Crystal record: Cs2CuAlI6 (P4/mmm)

Cs2CuAlI6 was modelled from Cs2CuAlBr6 (P4/mmm; itself made from CsPbBr3 by substitution) by replacing Br by I.

Method
We optimised the atoms and lattice with plane-wave PBE in VASP, keeping the symmetry. For comparison we relaxed it with the machine-learned potential PET-OMAD-S.

Computing times, on virtual CPUs of a shared server
Method | k-points | One run
PBE (VASP) | 6×6×3 | 4.9 min on 2 CPUs
PET-OMAD-S | n/a | under 1 s on 1 CPU
One run is the wall time to compute the 10-atom cell from scratch, at fixed geometry with those k-points, plus any analysis of its bands, orbitals and charges, which differs between methods.

A machine-learned potential finds that this structure, once disturbed, distorts and gains at least 135 meV per atom. The density of states is a broadened average over interpolated bands, and can be 20% or more from the value at the Fermi level itself. The formation energy's elemental references include the I2 molecule.

Structure
Tetragonal, P4/mmm (No. 123), with a = 5.732 Å, c = 11.922 Å
Al 1d (1/2, 1/2, 1/2)
Cu 1c (1/2, 1/2, 0)
I 2f (0, 1/2, 0), 2h (1/2, 1/2, 0.2703), 2e (0, 1/2, 1/2)
Cs 2g (0, 0, 0.2347)

Properties
Property | Method and value
Formation energy (eV/atom) | PBE gives −0.932, PET-OMAD-S gives −0.968
Volume per atom (Å³) | PBE gives 39.17, PET-OMAD-S gives 35.58
Bulk modulus (GPa) | PET-OMAD-S gives 23
Density of states at E_F (states/eV per atom) | PBE gives 0.14

It has no band gap in PBE, and the states at the Fermi level are mainly I p and Cu d.

Stability
At 0 K, PET-OMAD-S finds it unstable, with imaginary vibration at the zone centre (down to 88i cm⁻¹).